Relaxed structures: HfZrTaSe6

Biaxial strain was applied to HfZrTaSe6 in the (0001) plane. Positive strain is tensile. The atoms and the rest of the lattice relaxed, so that the only stress is the imposed one.

HfZrTaSe6 (P3m1), relaxed in rev-vdW-DF2 (VASP):
{"group": "P3m1", "cell": {"a": 3.656, "c": 18.504}, "sites": [["Hf", "1a", 0, 0, 0.9989], ["Se", "1b", "1/3", "2/3", 0.0861], ["Se", "1b", "1/3", "2/3", 0.4237], ["Se", "1b", "1/3", "2/3", 0.7521], ["Se", "1c", "2/3", "1/3", 0.2457], ["Se", "1c", "2/3", "1/3", 0.5809], ["Se", "1c", "2/3", "1/3", 0.9114], ["Ta", "1a", 0, 0, 0.6665], ["Zr", "1a", 0, 0, 0.3345]]}

HfZrTaSe6 (P3m1), -0.5% biaxial strain in the (0001) plane, relaxed in r2SCAN+D3(BJ) (VASP):
{"group": "P3m1", "cell": {"a": 3.655, "c": 18.63}, "sites": [["Hf", "1a", 0, 0, 0.9989], ["Se", "1b", "1/3", "2/3", 0.0842], ["Se", "1b", "1/3", "2/3", 0.422], ["Se", "1b", "1/3", "2/3", 0.7503], ["Se", "1c", "2/3", "1/3", 0.2474], ["Se", "1c", "2/3", "1/3", 0.5828], ["Se", "1c", "2/3", "1/3", 0.9133], ["Ta", "1a", 0, 0, 0.6665], ["Zr", "1a", 0, 0, 0.3346]]}

HfZrTaSe6 (P3m1), -0.5% biaxial strain in the (0001) plane, relaxed in rev-vdW-DF2 (VASP):
{"group": "P3m1", "cell": {"a": 3.638, "c": 18.546}, "sites": [["Hf", "1a", 0, 0, 0.999], ["Se", "1b", "1/3", "2/3", 0.0864], ["Se", "1b", "1/3", "2/3", 0.4239], ["Se", "1b", "1/3", "2/3", 0.7524], ["Se", "1c", "2/3", "1/3", 0.2454], ["Se", "1c", "2/3", "1/3", 0.5807], ["Se", "1c", "2/3", "1/3", 0.9112], ["Ta", "1a", 0, 0, 0.6665], ["Zr", "1a", 0, 0, 0.3345]]}

HfZrTaSe6 (P3m1), +0.5% biaxial strain in the (0001) plane, relaxed in r2SCAN+D3(BJ) (VASP):
{"group": "P3m1", "cell": {"a": 3.692, "c": 18.549}, "sites": [["Hf", "1a", 0, 0, 0.9988], ["Se", "1b", "1/3", "2/3", 0.0837], ["Se", "1b", "1/3", "2/3", 0.4216], ["Se", "1b", "1/3", "2/3", 0.7498], ["Se", "1c", "2/3", "1/3", 0.248], ["Se", "1c", "2/3", "1/3", 0.5833], ["Se", "1c", "2/3", "1/3", 0.9137], ["Ta", "1a", 0, 0, 0.6665], ["Zr", "1a", 0, 0, 0.3347]]}

HfZrTaSe6 (P3m1), +0.5% biaxial strain in the (0001) plane, relaxed in rev-vdW-DF2 (VASP):
{"group": "P3m1", "cell": {"a": 3.675, "c": 18.463}, "sites": [["Hf", "1a", 0, 0, 0.9989], ["Se", "1b", "1/3", "2/3", 0.0858], ["Se", "1b", "1/3", "2/3", 0.4235], ["Se", "1b", "1/3", "2/3", 0.7519], ["Se", "1c", "2/3", "1/3", 0.2461], ["Se", "1c", "2/3", "1/3", 0.5812], ["Se", "1c", "2/3", "1/3", 0.9116], ["Ta", "1a", 0, 0, 0.6665], ["Zr", "1a", 0, 0, 0.3346]]}

HfZrTaSe6 (P3m1), +1% biaxial strain in the (0001) plane, relaxed in r2SCAN+D3(BJ) (VASP):
{"group": "P3m1", "cell": {"a": 3.71, "c": 18.506}, "sites": [["Hf", "1a", 0, 0, 0.9987], ["Se", "1b", "1/3", "2/3", 0.0834], ["Se", "1b", "1/3", "2/3", 0.4214], ["Se", "1b", "1/3", "2/3", 0.7496], ["Se", "1c", "2/3", "1/3", 0.2482], ["Se", "1c", "2/3", "1/3", 0.5836], ["Se", "1c", "2/3", "1/3", 0.9138], ["Ta", "1a", 0, 0, 0.6666], ["Zr", "1a", 0, 0, 0.3347]]}

HfZrTaSe6 (P3m1), +1% biaxial strain in the (0001) plane, relaxed in rev-vdW-DF2 (VASP):
{"group": "P3m1", "cell": {"a": 3.693, "c": 18.419}, "sites": [["Hf", "1a", 0, 0, 0.9988], ["Se", "1b", "1/3", "2/3", 0.0856], ["Se", "1b", "1/3", "2/3", 0.4233], ["Se", "1b", "1/3", "2/3", 0.7516], ["Se", "1c", "2/3", "1/3", 0.2464], ["Se", "1c", "2/3", "1/3", 0.5814], ["Se", "1c", "2/3", "1/3", 0.9117], ["Ta", "1a", 0, 0, 0.6665], ["Zr", "1a", 0, 0, 0.3347]]}

HfZrTaSe6 (P3m1), +1% biaxial strain in the (0001) plane, other dimensions held, relaxed in r2SCAN+D3(BJ) (VASP):
{"group": "P3m1", "cell": {"a": 3.71, "c": 18.588}, "sites": [["Hf", "1a", 0, 0, 0.9987], ["Se", "1b", "1/3", "2/3", 0.0831], ["Se", "1b", "1/3", "2/3", 0.4211], ["Se", "1b", "1/3", "2/3", 0.7493], ["Se", "1c", "2/3", "1/3", 0.2486], ["Se", "1c", "2/3", "1/3", 0.5838], ["Se", "1c", "2/3", "1/3", 0.9142], ["Ta", "1a", 0, 0, 0.6665], ["Zr", "1a", 0, 0, 0.3347]]}

HfZrTaSe6 (P3m1), +1% biaxial strain in the (0001) plane, other dimensions held, relaxed in rev-vdW-DF2 (VASP):
{"group": "P3m1", "cell": {"a": 3.693, "c": 18.504}, "sites": [["Hf", "1a", 0, 0, 0.9988], ["Se", "1b", "1/3", "2/3", 0.0852], ["Se", "1b", "1/3", "2/3", 0.423], ["Se", "1b", "1/3", "2/3", 0.7513], ["Se", "1c", "2/3", "1/3", 0.2468], ["Se", "1c", "2/3", "1/3", 0.5817], ["Se", "1c", "2/3", "1/3", 0.9121], ["Ta", "1a", 0, 0, 0.6665], ["Zr", "1a", 0, 0, 0.3347]]}
